Relaxed structures: Hg6S2Se3Te

Biaxial strain was applied to Hg6S2Se3Te in the (0001) plane. Positive strain is tensile. Indices refer to the conventional cell of the ordered crystal (P3m1). The atoms and the rest of the lattice relaxed, so that the only stress is the imposed one.

Hg6S2Se3Te (P3m1), relaxed in r2SCAN:
{"group": "P3m1", "cell": {"a": 4.355, "c": 21.421}, "sites": [["Hg", "1a", 0, 0, 0.1661], ["Hg", "1a", 0, 0, 0.4882], ["Hg", "1a", 0, 0, 0.8432], ["Hg", "1c", "2/3", "1/3", 0.0119], ["Hg", "1c", "2/3", "1/3", 0.3339], ["Hg", "1c", "2/3", "1/3", 0.6548], ["S", "1a", 0, 0, 0.0457], ["S", "1a", 0, 0, 0.3683], ["Se", "1c", "2/3", "1/3", 0.2084], ["Se", "1c", "2/3", "1/3", 0.5311], ["Se", "1c", "2/3", "1/3", 0.886], ["Te", "1a", 0, 0, 0.7106]]}

Hg6S2Se3Te (P3m1), -2% biaxial strain in the (0001) plane, relaxed in r2SCAN:
{"group": "P3m1", "cell": {"a": 4.268, "c": 21.803}, "sites": [["Hg", "1a", 0, 0, 0.1644], ["Hg", "1a", 0, 0, 0.4867], ["Hg", "1a", 0, 0, 0.8414], ["Hg", "1c", "2/3", "1/3", 0.0103], ["Hg", "1c", "2/3", "1/3", 0.3324], ["Hg", "1c", "2/3", "1/3", 0.6533], ["S", "1a", 0, 0, 0.0472], ["S", "1a", 0, 0, 0.3699], ["Se", "1c", "2/3", "1/3", 0.2101], ["Se", "1c", "2/3", "1/3", 0.5329], ["Se", "1c", "2/3", "1/3", 0.8874], ["Te", "1a", 0, 0, 0.7123]]}

Hg6S2Se3Te (P3m1), -2% biaxial strain in the (0001) plane, relaxed in LDA:
{"group": "P3m1", "cell": {"a": 4.181, "c": 21.393}, "sites": [["Hg", "1a", 0, 0, 0.1642], ["Hg", "1a", 0, 0, 0.4864], ["Hg", "1a", 0, 0, 0.8414], ["Hg", "1c", "2/3", "1/3", 0.0105], ["Hg", "1c", "2/3", "1/3", 0.3326], ["Hg", "1c", "2/3", "1/3", 0.6531], ["S", "1a", 0, 0, 0.0471], ["S", "1a", 0, 0, 0.3697], ["Se", "1c", "2/3", "1/3", 0.2102], ["Se", "1c", "2/3", "1/3", 0.5328], ["Se", "1c", "2/3", "1/3", 0.8876], ["Te", "1a", 0, 0, 0.7125]]}

Hg6S2Se3Te (P3m1), -1% biaxial strain in the (0001) plane, relaxed in r2SCAN:
{"group": "P3m1", "cell": {"a": 4.311, "c": 21.609}, "sites": [["Hg", "1a", 0, 0, 0.1653], ["Hg", "1a", 0, 0, 0.4875], ["Hg", "1a", 0, 0, 0.8423], ["Hg", "1c", "2/3", "1/3", 0.0112], ["Hg", "1c", "2/3", "1/3", 0.3332], ["Hg", "1c", "2/3", "1/3", 0.6541], ["S", "1a", 0, 0, 0.0464], ["S", "1a", 0, 0, 0.3691], ["Se", "1c", "2/3", "1/3", 0.2092], ["Se", "1c", "2/3", "1/3", 0.532], ["Se", "1c", "2/3", "1/3", 0.8867], ["Te", "1a", 0, 0, 0.7114]]}

Hg6S2Se3Te (P3m1), -1% biaxial strain in the (0001) plane, relaxed in LDA:
{"group": "P3m1", "cell": {"a": 4.224, "c": 21.194}, "sites": [["Hg", "1a", 0, 0, 0.1651], ["Hg", "1a", 0, 0, 0.4872], ["Hg", "1a", 0, 0, 0.8423], ["Hg", "1c", "2/3", "1/3", 0.0114], ["Hg", "1c", "2/3", "1/3", 0.3334], ["Hg", "1c", "2/3", "1/3", 0.6539], ["S", "1a", 0, 0, 0.0463], ["S", "1a", 0, 0, 0.3688], ["Se", "1c", "2/3", "1/3", 0.2093], ["Se", "1c", "2/3", "1/3", 0.5319], ["Se", "1c", "2/3", "1/3", 0.8868], ["Te", "1a", 0, 0, 0.7116]]}

Hg6S2Se3Te (P3m1), +1% biaxial strain in the (0001) plane, relaxed in r2SCAN:
{"group": "P3m1", "cell": {"a": 4.398, "c": 21.236}, "sites": [["Hg", "1a", 0, 0, 0.1669], ["Hg", "1a", 0, 0, 0.4889], ["Hg", "1a", 0, 0, 0.8441], ["Hg", "1c", "2/3", "1/3", 0.0126], ["Hg", "1c", "2/3", "1/3", 0.3345], ["Hg", "1c", "2/3", "1/3", 0.6556], ["S", "1a", 0, 0, 0.0451], ["S", "1a", 0, 0, 0.3676], ["Se", "1c", "2/3", "1/3", 0.2076], ["Se", "1c", "2/3", "1/3", 0.5303], ["Se", "1c", "2/3", "1/3", 0.8853], ["Te", "1a", 0, 0, 0.7098]]}

Hg6S2Se3Te (P3m1), +1% biaxial strain in the (0001) plane, relaxed in LDA:
{"group": "P3m1", "cell": {"a": 4.309, "c": 20.807}, "sites": [["Hg", "1a", 0, 0, 0.1668], ["Hg", "1a", 0, 0, 0.4888], ["Hg", "1a", 0, 0, 0.8441], ["Hg", "1c", "2/3", "1/3", 0.013], ["Hg", "1c", "2/3", "1/3", 0.3348], ["Hg", "1c", "2/3", "1/3", 0.6555], ["S", "1a", 0, 0, 0.0449], ["S", "1a", 0, 0, 0.3672], ["Se", "1c", "2/3", "1/3", 0.2077], ["Se", "1c", "2/3", "1/3", 0.5302], ["Se", "1c", "2/3", "1/3", 0.8854], ["Te", "1a", 0, 0, 0.71]]}

Hg6S2Se3Te (P3m1), +2% biaxial strain in the (0001) plane, relaxed in r2SCAN:
{"group": "P3m1", "cell": {"a": 4.442, "c": 21.057}, "sites": [["Hg", "1a", 0, 0, 0.1676], ["Hg", "1a", 0, 0, 0.4896], ["Hg", "1a", 0, 0, 0.8449], ["Hg", "1c", "2/3", "1/3", 0.0133], ["Hg", "1c", "2/3", "1/3", 0.335], ["Hg", "1c", "2/3", "1/3", 0.6564], ["S", "1a", 0, 0, 0.0445], ["S", "1a", 0, 0, 0.3669], ["Se", "1c", "2/3", "1/3", 0.2069], ["Se", "1c", "2/3", "1/3", 0.5296], ["Se", "1c", "2/3", "1/3", 0.8846], ["Te", "1a", 0, 0, 0.7091]]}

Hg6S2Se3Te (P3m1), +2% biaxial strain in the (0001) plane, relaxed in LDA:
{"group": "P3m1", "cell": {"a": 4.352, "c": 20.621}, "sites": [["Hg", "1a", 0, 0, 0.1676], ["Hg", "1a", 0, 0, 0.4894], ["Hg", "1a", 0, 0, 0.8449], ["Hg", "1c", "2/3", "1/3", 0.0137], ["Hg", "1c", "2/3", "1/3", 0.3354], ["Hg", "1c", "2/3", "1/3", 0.6563], ["S", "1a", 0, 0, 0.0442], ["S", "1a", 0, 0, 0.3665], ["Se", "1c", "2/3", "1/3", 0.2069], ["Se", "1c", "2/3", "1/3", 0.5294], ["Se", "1c", "2/3", "1/3", 0.8848], ["Te", "1a", 0, 0, 0.7093]]}

Hg6S2Se3Te (P3m1), +2% biaxial strain in the (0001) plane, other dimensions held, relaxed in r2SCAN:
{"group": "P3m1", "cell": {"a": 4.442, "c": 21.42}, "sites": [["Hg", "1a", 0, 0, 0.1669], ["Hg", "1a", 0, 0, 0.4891], ["Hg", "1a", 0, 0, 0.844], ["Hg", "1c", "2/3", "1/3", 0.0123], ["Hg", "1c", "2/3", "1/3", 0.3343], ["Hg", "1c", "2/3", "1/3", 0.6558], ["S", "1a", 0, 0, 0.0453], ["S", "1a", 0, 0, 0.3679], ["Se", "1c", "2/3", "1/3", 0.2076], ["Se", "1c", "2/3", "1/3", 0.5305], ["Se", "1c", "2/3", "1/3", 0.885], ["Te", "1a", 0, 0, 0.7095]]}

Hg6S2Se3Te (P3m1), +2% biaxial strain in the (0001) plane, other dimensions held, relaxed in LDA:
{"group": "P3m1", "cell": {"a": 4.352, "c": 21.0}, "sites": [["Hg", "1a", 0, 0, 0.1668], ["Hg", "1a", 0, 0, 0.489], ["Hg", "1a", 0, 0, 0.8439], ["Hg", "1c", "2/3", "1/3", 0.0126], ["Hg", "1c", "2/3", "1/3", 0.3346], ["Hg", "1c", "2/3", "1/3", 0.6558], ["S", "1a", 0, 0, 0.0451], ["S", "1a", 0, 0, 0.3677], ["Se", "1c", "2/3", "1/3", 0.2077], ["Se", "1c", "2/3", "1/3", 0.5305], ["Se", "1c", "2/3", "1/3", 0.8851], ["Te", "1a", 0, 0, 0.7097]]}
